Relaxed structures from a DFT study of 3C-SiC (F-43m) with Al on 1.56% of the Si sites (7.6×10²⁰ cm⁻³); periodic array of neutral dopants, at the undoped r2SCAN lattice

They can include metastable forms, forms that only their symmetry keeps from distorting, and reference structures, such as a clean host or a free molecule. Many lattices were held, and may come from another functional.

A doped cell (1 Al, 64 C and 63 Si atoms), relaxed in r2SCAN on the undoped crystal's lattice:
128
Lattice="0 8.7134 8.7134 8.7134 0 8.7134 8.7134 8.7134 0" pbc="T T T"
Al 0 0 0
Si 2.178 2.178 0.011
Si 4.357 4.357 -0.001
Si 6.536 6.536 0.011
C 1.14 1.14 1.14
C 3.276 3.276 1.089
C 5.438 5.438 1.089
C 7.574 7.574 1.14
Si 2.178 0.011 2.178
Si 0.011 2.178 2.178
Si 4.355 2.179 2.179
Si 2.179 4.355 2.179
Si 6.535 4.358 2.179
Si 4.358 6.535 2.179
Si 8.702 6.536 2.178
Si 6.536 8.702 2.178
C 3.276 1.089 3.276
C 1.089 3.276 3.276
C 5.446 3.268 3.268
C 3.268 5.446 3.268
C 7.625 5.438 3.276
C 5.438 7.625 3.276
C 9.803 7.624 3.267
C 7.624 9.803 3.267
Si 4.357 -0.001 4.357
Si 2.179 2.179 4.355
Si 6.535 2.179 4.358
Si -0.001 4.357 4.357
Si 4.357 4.357 4.357
Si 8.714 4.357 4.357
Si 2.179 6.535 4.358
Si 6.535 6.535 4.355
Si 10.891 6.536 4.355
Si 4.357 8.714 4.357
Si 8.713 8.713 4.353
Si 6.536 10.891 4.355
C 5.438 1.089 5.438
C 3.268 3.268 5.446
C 7.625 3.276 5.438
C 1.089 5.438 5.438
C 5.446 5.446 5.446
C 9.803 5.446 5.446
C 3.276 7.625 5.438
C 7.624 7.624 5.446
C 11.981 7.623 5.446
C 5.446 9.803 5.446
C 9.802 9.802 5.446
C 7.623 11.981 5.446
Si 6.536 0.011 6.536
Si 4.358 2.179 6.535
Si 8.702 2.178 6.536
Si 2.179 4.358 6.535
Si 6.535 4.355 6.535
Si 10.891 4.355 6.536
Si 0.011 6.536 6.536
Si 4.355 6.535 6.535
Si 8.713 6.534 6.534
Si 13.072 6.536 6.536
Si 2.178 8.702 6.536
Si 6.534 8.713 6.534
Si 10.892 8.713 6.534
Si 4.355 10.891 6.536
Si 8.713 10.892 6.534
Si 6.536 13.072 6.536
C 7.574 1.14 7.574
C 5.438 3.276 7.625
C 9.803 3.267 7.624
C 3.276 5.438 7.625
C 7.624 5.446 7.624
C 11.981 5.446 7.623
C 1.14 7.574 7.574
C 5.446 7.624 7.624
C 9.803 7.624 7.624
C 14.16 7.624 7.624
C 3.267 9.803 7.624
C 7.624 9.803 7.624
C 11.981 9.802 7.624
C 5.446 11.981 7.623
C 9.802 11.981 7.624
C 7.624 14.16 7.624
Si 6.536 2.178 8.702
Si 4.357 4.357 8.714
Si 8.713 4.353 8.713
Si 2.178 6.536 8.702
Si 6.534 6.534 8.713
Si 10.892 6.534 8.713
Si 4.353 8.713 8.713
Si 8.713 8.713 8.713
Si 13.074 8.713 8.713
Si 6.534 10.892 8.713
Si 10.892 10.892 8.713
Si 8.713 13.074 8.713
C 7.624 3.267 9.803
C 5.446 5.446 9.803
C 9.802 5.446 9.802
C 3.267 7.624 9.803
C 7.624 7.624 9.803
C 11.981 7.624 9.802
C 5.446 9.802 9.802
C 9.803 9.803 9.803
C 14.16 9.803 9.803
C 7.624 11.981 9.802
C 11.981 11.981 9.803
C 9.803 14.16 9.803
Si 6.536 4.355 10.891
Si 4.355 6.536 10.891
Si 8.713 6.534 10.892
Si 6.534 8.713 10.892
Si 10.892 8.713 10.892
Si 8.713 10.892 10.892
Si 13.072 10.891 10.891
Si 10.891 13.072 10.891
C 7.623 5.446 11.981
C 5.446 7.623 11.981
C 9.802 7.624 11.981
C 7.624 9.802 11.981
C 11.981 9.803 11.981
C 9.803 11.981 11.981
C 14.159 11.981 11.981
C 11.981 14.159 11.981
Si 6.536 6.536 13.072
Si 8.713 8.713 13.074
Si 10.891 10.891 13.072
Si 13.07 13.07 13.07
C 7.624 7.624 14.16
C 9.803 9.803 14.16
C 11.981 11.981 14.159
C 14.159 14.159 14.159
